Relaxed structures: Ba2O

Films of Ba2O with (100) faces were cut to different thicknesses. Each has the bulk's composition, and bare surfaces. The in-plane lattice was held at the bulk's, and all atoms relaxed.

Ba2O (P4/nmm), relaxed in r2SCAN:
{"group": "P4/nmm", "origin": 2, "cell": {"a": 5.111, "c": 9.569}, "sites": [["Ba", "2a", 0.25, 0.75, 0], ["Ba", "2c", 0.25, 0.25, 0.6556], ["O", "2c", 0.25, 0.25, 0.9112]]}

Ba2O (P4/nmm), relaxed in PBEsol:
{"group": "P4/nmm", "origin": 2, "cell": {"a": 5.054, "c": 9.256}, "sites": [["Ba", "2a", 0.25, 0.75, 0], ["Ba", "2c", 0.25, 0.25, 0.649], ["O", "2c", 0.25, 0.25, 0.9098]]}

Ba2O (P4/nmm), relaxed in r2SCAN+SOC:
{"group": "P4/nmm", "origin": 2, "cell": {"a": 5.112, "c": 9.558}, "sites": [["Ba", "2a", 0.25, 0.75, 0], ["Ba", "2c", 0.25, 0.25, 0.6553], ["O", "2c", 0.25, 0.25, 0.9112]]}

The (100) surface of Ba2O (P4/nmm), 5.1 Å film, relaxed in r2SCAN:
6
Lattice="5.1121 0 0 0 9.565 0 0 0 15.5271" pbc="T T F"
Ba 2.556 3.173 6.338
Ba 0 9.446 6.342
O 2.556 0.837 6.864
O 0 8.728 8.663
Ba 2.556 0.119 9.185
Ba 0 6.392 9.189

The (100) surface of Ba2O (P4/nmm), 5.1 Å film, relaxed in PBEsol:
6
Lattice="5.0543 0 0 0 9.2554 0 0 0 15.5271" pbc="T T F"
Ba 2.527 3.12 6.341
Ba 0 9.132 6.35
O 2.527 0.811 6.869
O 0 8.444 8.658
Ba 2.527 0.123 9.177
Ba 0 6.135 9.186

The (100) surface of Ba2O (P4/nmm), 5.1 Å film, relaxed in r2SCAN+SOC:
6
Lattice="5.1118 0 0 0 9.5608 0 0 0 15.5271" pbc="T T F"
Ba 2.556 3.173 6.341
Ba 0 9.443 6.342
O 2.556 0.836 6.864
O 0 8.724 8.664
Ba 2.556 0.117 9.185
Ba 0 6.388 9.186

The (100) surface of Ba2O (P4/nmm), 7.6 Å film, relaxed in r2SCAN:
9
Lattice="5.1121 0 0 0 9.565 0 0 0 18.0543" pbc="T T F"
Ba 0 0.013 6.394
Ba 2.556 3.25 6.374
O 2.556 0.889 6.618
Ba 2.556 0.017 9.027
Ba 0 6.276 9.027
O 0 8.754 9.027
O 2.556 0.889 11.436
Ba 0 0.013 11.661
Ba 2.556 3.25 11.681

The (100) surface of Ba2O (P4/nmm), 7.6 Å film, relaxed in PBEsol:
9
Lattice="5.0543 0 0 0 9.2554 0 0 0 18.0543" pbc="T T F"
Ba 2.527 3.192 6.4
Ba 0 9.254 6.416
O 2.527 0.857 6.626
Ba 2.527 0.015 9.027
Ba 0 6.022 9.027
O 0 8.463 9.027
O 2.527 0.857 11.428
Ba 0 9.254 11.638
Ba 2.527 3.192 11.655

The (100) surface of Ba2O (P4/nmm), 7.6 Å film, relaxed in r2SCAN+SOC:
9
Lattice="5.1118 0 0 0 9.5608 0 0 0 18.0543" pbc="T T F"
Ba 0 0.013 6.394
Ba 2.556 3.249 6.372
O 2.556 0.889 6.619
Ba 2.556 0.016 9.027
Ba 0 6.272 9.027
O 0 8.749 9.027
O 2.556 0.889 11.436
Ba 0 0.013 11.661
Ba 2.556 3.249 11.682

The (100) surface of Ba2O (P4/nmm), 10.1 Å film, relaxed in r2SCAN:
12
Lattice="5.1121 0 0 0 9.565 0 0 0 20.5814" pbc="T T F"
Ba 0 9.408 6.334
Ba 2.556 3.102 6.441
O 2.556 0.729 6.694
O 0 8.66 8.745
Ba 0 6.213 9.053
Ba 2.556 9.515 9.061
Ba 0 0.05 11.521
Ba 2.556 3.352 11.529
O 2.556 0.905 11.836
O 0 8.836 13.888
Ba 0 6.463 14.14
Ba 2.556 0.157 14.248

The (100) surface of Ba2O (P4/nmm), 10.1 Å film, relaxed in PBEsol:
12
Lattice="5.0543 0 0 0 9.2554 0 0 0 20.5814" pbc="T T F"
Ba 0 9.103 6.368
Ba 2.527 3.052 6.518
O 2.527 0.703 6.734
O 0 8.369 8.745
Ba 0 5.962 9.087
Ba 2.527 9.187 9.083
Ba 0 0.069 11.498
Ba 2.527 3.294 11.495
O 2.527 0.886 11.836
O 0 8.553 13.848
Ba 0 6.203 14.063
Ba 2.527 0.153 14.214

The (100) surface of Ba2O (P4/nmm), 10.1 Å film, relaxed in r2SCAN+SOC:
12
Lattice="5.1118 0 0 0 9.5608 0 0 0 20.5814" pbc="T T F"
Ba 0 9.406 6.333
Ba 2.556 3.102 6.439
O 2.556 0.73 6.693
O 0 8.657 8.745
Ba 0 6.209 9.049
Ba 2.556 9.511 9.06
Ba 0 0.05 11.522
Ba 2.556 3.351 11.533
O 2.556 0.904 11.836
O 0 8.831 13.888
Ba 0 6.458 14.142
Ba 2.556 0.155 14.249

The (100) surface of Ba2O (P4/nmm), 12.6 Å film, relaxed in r2SCAN:
15
Lattice="5.1121 0 0 0 9.565 0 0 0 23.1086" pbc="T T F"
Ba 2.556 3.212 6.419
Ba 0 9.525 6.352
O 2.556 0.852 6.649
O 0 8.75 8.813
Ba 2.556 9.563 9.038
Ba 0 6.292 9.055
Ba 0 0.069 11.554
O 2.556 0.924 11.554
Ba 2.556 3.36 11.554
Ba 0 6.292 14.054
Ba 2.556 9.563 14.071
O 0 8.75 14.296
O 2.556 0.852 16.46
Ba 2.556 3.212 16.689
Ba 0 9.525 16.757

The (100) surface of Ba2O (P4/nmm), 12.6 Å film, relaxed in PBEsol:
15
Lattice="5.0543 0 0 0 9.2554 0 0 0 23.1086" pbc="T T F"
Ba 0 9.208 6.404
Ba 2.527 3.16 6.509
O 2.527 0.823 6.705
O 0 8.454 8.825
Ba 0 6.032 9.116
Ba 2.527 9.234 9.076
Ba 0 0.085 11.554
O 2.527 0.908 11.554
Ba 2.527 3.313 11.554
Ba 0 6.032 13.992
Ba 2.527 9.234 14.033
O 0 8.454 14.283
O 2.527 0.823 16.404
Ba 2.527 3.16 16.599
Ba 0 9.208 16.705

The (100) surface of Ba2O (P4/nmm), 12.6 Å film, relaxed in r2SCAN+SOC:
15
Lattice="5.1118 0 0 0 9.5608 0 0 0 23.1086" pbc="T T F"
Ba 2.556 3.21 6.412
Ba 0 9.519 6.351
O 2.556 0.85 6.648
O 0 8.747 8.813
Ba 2.556 0 9.037
Ba 0 6.288 9.054
Ba 0 0.069 11.554
O 2.556 0.924 11.554
Ba 2.556 3.362 11.554
Ba 2.556 0 14.071
Ba 0 6.288 14.055
O 0 8.747 14.295
O 2.556 0.85 16.46
Ba 2.556 3.21 16.697
Ba 0 9.519 16.758
